Relaxed structures: RbKSn2Bi2

In RbKSn2Bi2, one Bi atom in 8 (site 2 of 2) was replaced by Sb or Te. All runs used one cell of 24 atoms, in which the atoms and the lattice relaxed.

RbKSn2Bi2 (P3m1), relaxed in r2SCAN (our DFT code):
{"group": "P3m1", "cell": {"a": 4.559, "c": 13.333}, "sites": [["Bi", "1b", "1/3", "2/3", 0.3128], ["Bi", "1c", "2/3", "1/3", 0.7999], ["K", "1c", "2/3", "1/3", 0.5002], ["Rb", "1b", "1/3", "2/3", 0.9997], ["Sn", "1a", 0, 0, 0.2041], ["Sn", "1a", 0, 0, 0.6912]]}

RbKSn2Bi2 (P3m1), relaxed in PBEsol (our DFT code):
{"group": "P3m1", "cell": {"a": 4.517, "c": 13.178}, "sites": [["Bi", "1a", 0, 0, 0.3131], ["Bi", "1b", "1/3", "2/3", 0.8012], ["K", "1b", "1/3", "2/3", 0.5002], ["Rb", "1a", 0, 0, 0.9997], ["Sn", "1c", "2/3", "1/3", 0.2028], ["Sn", "1c", "2/3", "1/3", 0.6909]]}

RbKSn2Bi2 (P3m1), relaxed in r2SCAN+SOC (our DFT code):
{"group": "P3m1", "cell": {"a": 4.581, "c": 13.252}, "sites": [["Bi", "1a", 0, 0, 0.3135], ["Bi", "1c", "2/3", "1/3", 0.8003], ["K", "1c", "2/3", "1/3", 0.4994], ["Rb", "1a", 0, 0, 0.999], ["Sn", "1b", "1/3", "2/3", 0.2044], ["Sn", "1b", "1/3", "2/3", 0.6913]]}

RbKSn2Bi2 (P3m1), relaxed in HISS (our DFT code):
{"group": "P3m1", "cell": {"a": 4.481, "c": 13.655}, "sites": [["Bi", "1a", 0, 0, 0.3102], ["Bi", "1b", "1/3", "2/3", 0.7996], ["K", "1b", "1/3", "2/3", 0.5007], ["Rb", "1a", 0, 0, 0.0004], ["Sn", "1c", "2/3", "1/3", 0.2038], ["Sn", "1c", "2/3", "1/3", 0.6931]]}

RbKSn2Bi2 (P3m1), relaxed in HSE06 (VASP):
{"group": "P3m1", "cell": {"a": 4.526, "c": 13.565}, "sites": [["Bi", "1a", 0, 0, 0.6889], ["Bi", "1b", "1/3", "2/3", 0.2005], ["K", "1b", "1/3", "2/3", 0.4994], ["Rb", "1a", 0, 0, 0.9998], ["Sn", "1c", "2/3", "1/3", 0.3077], ["Sn", "1c", "2/3", "1/3", 0.7961]]}

Sb substituting for Bi (site 2 of 2) in RbKSn2Bi2 (P3m1), 1 in 8, relaxed in r2SCAN (our DFT code):
{"group": "P3m1", "cell": {"a": 9.089, "c": 13.329}, "sites": [["Bi", "1b", "1/3", "2/3", 0.6866], ["Bi", "3d", 0.3348, 0.1674, 0.6873], ["Bi", "3d", 0.5, 0, 0.1995], ["K", "1a", 0, 0, 0.5017], ["K", "3d", 0, 0.5, 0.4988], ["Rb", "1b", "1/3", "2/3", 0.9991], ["Rb", "3d", 0.3287, 0.1644, 0.0021], ["Sb", "1a", 0, 0, 0.2027], ["Sn", "1c", "2/3", "1/3", 0.3083], ["Sn", "1c", "2/3", "1/3", 0.798], ["Sn", "3d", 0.1642, 0.3283, 0.3075], ["Sn", "3d", 0.1666, 0.3332, 0.7956]]}

Sb substituting for Bi (site 2 of 2) in RbKSn2Bi2 (P3m1), 1 in 8, relaxed in PBEsol (our DFT code):
{"group": "P3m1", "cell": {"a": 9.006, "c": 13.171}, "sites": [["Bi", "1b", "1/3", "2/3", 0.6862], ["Bi", "3d", 0.0003, 0.5002, 0.1983], ["Bi", "3d", 0.3352, 0.1676, 0.6871], ["K", "1a", 0, 0, 0.502], ["K", "3d", 0.5, 0, 0.4986], ["Rb", "1b", "1/3", "2/3", 0.999], ["Rb", "3d", 0.3288, 0.1644, 0.0024], ["Sb", "1a", 0, 0, 0.2007], ["Sn", "1c", "2/3", "1/3", 0.3084], ["Sn", "1c", "2/3", "1/3", 0.7997], ["Sn", "3d", 0.1638, 0.3276, 0.3077], ["Sn", "3d", 0.1666, 0.3332, 0.7969]]}

Sb substituting for Bi (site 2 of 2) in RbKSn2Bi2 (P3m1), 1 in 8, relaxed in r2SCAN+SOC (our DFT code):
{"group": "P3m1", "cell": {"a": 9.128, "c": 13.256}, "sites": [["Bi", "1b", "1/3", "2/3", 0.6857], ["Bi", "3d", 0.3349, 0.1674, 0.6866], ["Bi", "3d", 0.5, 0, 0.1992], ["K", "1a", 0, 0, 0.5025], ["K", "3d", 0, 0.5, 0.4993], ["Rb", "1b", "1/3", "2/3", 0.9999], ["Rb", "3d", 0.3287, 0.1643, 0.0027], ["Sb", "1a", 0, 0, 0.2029], ["Sn", "1c", "2/3", "1/3", 0.3081], ["Sn", "1c", "2/3", "1/3", 0.7977], ["Sn", "3d", 0.1639, 0.3279, 0.3076], ["Sn", "3d", 0.1667, 0.3333, 0.7952]]}

Sb substituting for Bi (site 2 of 2) in RbKSn2Bi2 (P3m1), 1 in 8, relaxed in HISS (our DFT code):
{"group": "P3m1", "cell": {"a": 8.929, "c": 13.652}, "sites": [["Bi", "1b", "1/3", "2/3", 0.6892], ["Bi", "3d", 0.0002, 0.5001, 0.1999], ["Bi", "3d", 0.3349, 0.1674, 0.6897], ["K", "1a", 0, 0, 0.5015], ["K", "3d", 0.5, 0, 0.4982], ["Rb", "1b", "1/3", "2/3", 0.9982], ["Rb", "3d", 0.3293, 0.1646, 0.0015], ["Sb", "1a", 0, 0, 0.2025], ["Sn", "1c", "2/3", "1/3", 0.3063], ["Sn", "1c", "2/3", "1/3", 0.7982], ["Sn", "3d", 0.164, 0.328, 0.3057], ["Sn", "3d", 0.1665, 0.333, 0.796]]}

Sb substituting for Bi (site 2 of 2) in RbKSn2Bi2 (P3m1), 1 in 8, relaxed in HSE06 (VASP):
{"group": "P3m1", "cell": {"a": 9.024, "c": 13.55}, "sites": [["Bi", "1b", "1/3", "2/3", 0.6881], ["Bi", "3d", 0.0001, 0.5, 0.2], ["Bi", "3d", 0.335, 0.1675, 0.6888], ["K", "1a", 0, 0, 0.5015], ["K", "3d", 0.5, 0.0001, 0.4983], ["Rb", "1b", "1/3", "2/3", 0.9984], ["Rb", "3d", 0.3288, 0.1644, 0.0017], ["Sb", "1a", 0, 0, 0.2025], ["Sn", "1c", "2/3", "1/3", 0.3073], ["Sn", "1c", "2/3", "1/3", 0.7982], ["Sn", "3d", 0.164, 0.3279, 0.3065], ["Sn", "3d", 0.1665, 0.3331, 0.7957]]}

Te substituting for Bi (site 2 of 2) in RbKSn2Bi2 (P3m1), 1 in 8, relaxed in r2SCAN (our DFT code):
{"group": "P3m1", "cell": {"a": 9.128, "c": 13.341}, "sites": [["Bi", "1b", "1/3", "2/3", 0.6878], ["Bi", "3d", 0.332, 0.166, 0.687], ["Bi", "3d", 0.5011, 0.0022, 0.1954], ["K", "1a", 0, 0, 0.4961], ["K", "3d", 0.5013, 0.0025, 0.5044], ["Rb", "1b", "1/3", "2/3", 0.9969], ["Rb", "3d", 0.326, 0.163, 0.9996], ["Sn", "1c", "2/3", "1/3", 0.3083], ["Sn", "1c", "2/3", "1/3", 0.7956], ["Sn", "3d", 0.1663, 0.3326, 0.796], ["Sn", "3d", 0.1755, 0.3511, 0.3081], ["Te", "1a", 0, 0, 0.2126]]}

Te substituting for Bi (site 2 of 2) in RbKSn2Bi2 (P3m1), 1 in 8, relaxed in PBEsol (our DFT code):
{"group": "P3m1", "cell": {"a": 9.027, "c": 13.215}, "sites": [["Bi", "1b", "1/3", "2/3", 0.6875], ["Bi", "3d", 0.3321, 0.166, 0.6869], ["Bi", "3d", 0.5018, 0.0036, 0.1937], ["K", "1a", 0, 0, 0.4964], ["K", "3d", 0.5014, 0.0028, 0.5042], ["Rb", "1b", "1/3", "2/3", 0.9976], ["Rb", "3d", 0.3256, 0.1628, 0.9993], ["Sn", "1c", "2/3", "1/3", 0.3089], ["Sn", "1c", "2/3", "1/3", 0.797], ["Sn", "3d", 0.1664, 0.3328, 0.7974], ["Sn", "3d", 0.1755, 0.351, 0.3082], ["Te", "1a", 0, 0, 0.2125]]}

Te substituting for Bi (site 2 of 2) in RbKSn2Bi2 (P3m1), 1 in 8, relaxed in r2SCAN+SOC (our DFT code):
{"group": "P3m1", "cell": {"a": 9.173, "c": 13.258}, "sites": [["Bi", "1b", "1/3", "2/3", 0.6872], ["Bi", "3d", 0.332, 0.166, 0.6863], ["Bi", "3d", 0.501, 0.002, 0.1949], ["K", "1a", 0, 0, 0.4965], ["K", "3d", 0.5013, 0.0025, 0.505], ["Rb", "1b", "1/3", "2/3", 0.9977], ["Rb", "3d", 0.3258, 0.1629, 0.0004], ["Sn", "1c", "2/3", "1/3", 0.3079], ["Sn", "1c", "2/3", "1/3", 0.7953], ["Sn", "3d", 0.1663, 0.3326, 0.7956], ["Sn", "3d", 0.1756, 0.3512, 0.3081], ["Te", "1a", 0, 0, 0.2132]]}

Te substituting for Bi (site 2 of 2) in RbKSn2Bi2 (P3m1), 1 in 8, relaxed in HSE06 (VASP):
{"group": "P3m1", "cell": {"a": 9.074, "c": 13.543}, "sites": [["Bi", "1b", "1/3", "2/3", 0.6913], ["Bi", "3d", 0.3317, 0.1659, 0.6882], ["Bi", "3d", 0.5009, 0.0019, 0.1939], ["K", "1a", 0, 0, 0.4914], ["K", "3d", 0.5002, 0.0003, 0.5037], ["Rb", "1b", "1/3", "2/3", 0.9959], ["Rb", "3d", 0.324, 0.162, 0.001], ["Sn", "1c", "2/3", "1/3", 0.3052], ["Sn", "1c", "2/3", "1/3", 0.7954], ["Sn", "3d", 0.1656, 0.3311, 0.7965], ["Sn", "3d", 0.1795, 0.359, 0.3071], ["Te", "1a", 0, 0, 0.2183]]}
